Relaxed structures: Cr3GaN

In Cr3GaN, every Cr atom was replaced by Mn, Fe or Co. Each began in the structure of Cr3GaN, and the atoms and the lattice relaxed within its symmetry.

Co3GaN (Pm-3m), spin-polarized, relaxed in PBEsol (VASP):
{"group": "Pm-3m", "cell": {"a": 3.696}, "sites": [["Co", "3c", 0, 0.5, 0.5], ["Ga", "1a", 0, 0, 0], ["N", "1b", 0.5, 0.5, 0.5]]}

Co3GaN (Pm-3m), held on the lattice of Cr3GaN, spin-polarized, relaxed in PBEsol (VASP):
{"group": "Pm-3m", "cell": {"a": 3.777}, "sites": [["Co", "3c", 0, 0.5, 0.5], ["Ga", "1a", 0, 0, 0], ["N", "1b", 0.5, 0.5, 0.5]]}
